Relaxed structures: MgAg8Sn2

Films of MgAg8Sn2 were cut with (001), (100) or (110) faces. Each has the bulk's composition, and bare surfaces. Indices refer to the conventional cell of the ordered crystal (C2/m). The in-plane lattice was held at the bulk's, and all atoms relaxed.

The (001) surface of MgAg8Sn2 (C2/m), 12.7 Å film, relaxed in r2SCAN:
22
Lattice="4.1431 0 0 -2.0715 7.7032 0 0 0 25.1168" pbc="T T F"
Ag 2.072 5.228 6.733
Sn 2.072 2.208 6.995
Ag 0 6.995 7.66
Ag 0 4.045 8.163
Ag 0 1.068 8.688
Mg 2.072 5.847 9.397
Ag 2.072 2.931 9.86
Ag 0 7.593 10.485
Ag 0 4.722 11.079
Sn 0 1.773 11.587
Ag 2.072 6.393 12.269
Ag 2.072 3.572 12.848
Sn 2.072 0.489 13.53
Ag 0 5.243 14.037
Ag 0 2.372 14.632
Ag 2.072 7.034 15.257
Mg 2.072 4.118 15.719
Ag 2.072 1.194 16.429
Ag 0 5.92 16.954
Ag 0 2.97 17.457
Sn 0 0.053 18.121
Ag 2.072 4.737 18.384

The (001) surface of MgAg8Sn2 (C2/m), 12.7 Å film, relaxed in PBEsol:
22
Lattice="4.1017 0 0 -2.0508 7.5958 0 0 0 25.1168" pbc="T T F"
Ag 2.051 5.168 6.79
Sn 2.051 2.188 7.051
Ag 0 6.912 7.703
Ag 0 4.005 8.217
Ag 0 1.067 8.729
Mg 2.051 5.787 9.433
Ag 2.051 2.907 9.894
Ag 0 7.523 10.517
Ag 0 4.678 11.103
Sn 0 1.79 11.578
Ag 2.051 6.325 12.275
Ag 2.051 3.501 12.842
Sn 2.051 0.44 13.539
Ag 0 5.148 14.014
Ag 0 2.303 14.6
Ag 2.051 6.919 15.222
Mg 2.051 4.039 15.684
Ag 2.051 1.163 16.387
Ag 0 5.821 16.899
Ag 0 2.914 17.413
Sn 0 0.043 18.065
Ag 2.051 4.658 18.327

The (100) surface of MgAg8Sn2 (C2/m), 14.6 Å film, relaxed in r2SCAN:
22
Lattice="6.6495 0 0 0 4.1431 0 0 0 26.8007" pbc="T T F"
Sn 1.31 0 6.551
Ag 5.995 2.072 7.226
Ag 4.012 0 7.731
Ag 2.088 2.072 8.392
Ag 6.578 0 9.108
Mg 4.62 2.072 9.713
Ag 2.639 0 10.316
Ag 0.647 2.072 10.957
Ag 5.263 0 11.661
Ag 3.285 2.072 12.317
Sn 1.333 0 12.999
Sn 5.751 2.072 13.802
Ag 3.8 0 14.483
Ag 1.822 2.072 15.14
Ag 6.437 0 15.843
Ag 4.446 2.072 16.484
Mg 2.465 0 17.088
Ag 0.506 2.072 17.693
Ag 4.997 0 18.409
Ag 3.072 2.072 19.07
Ag 1.09 0 19.575
Sn 5.774 2.072 20.25

The (100) surface of MgAg8Sn2 (C2/m), 14.6 Å film, relaxed in PBEsol:
22
Lattice="6.6035 0 0 0 4.1017 0 0 0 26.8007" pbc="T T F"
Sn 1.301 0 6.648
Ag 5.95 2.051 7.313
Ag 3.987 0 7.807
Ag 2.067 2.051 8.47
Ag 6.54 0 9.182
Mg 4.584 2.051 9.766
Ag 2.613 0 10.362
Ag 0.626 2.051 11.01
Ag 5.214 0 11.708
Ag 3.249 2.051 12.343
Sn 1.332 0 12.998
Sn 5.704 2.051 13.803
Ag 3.786 0 14.458
Ag 1.822 2.051 15.093
Ag 6.41 0 15.79
Ag 4.422 2.051 16.438
Mg 2.451 0 17.035
Ag 0.496 2.051 17.619
Ag 4.968 0 18.331
Ag 3.048 2.051 18.994
Ag 1.085 0 19.487
Sn 5.735 2.051 20.153
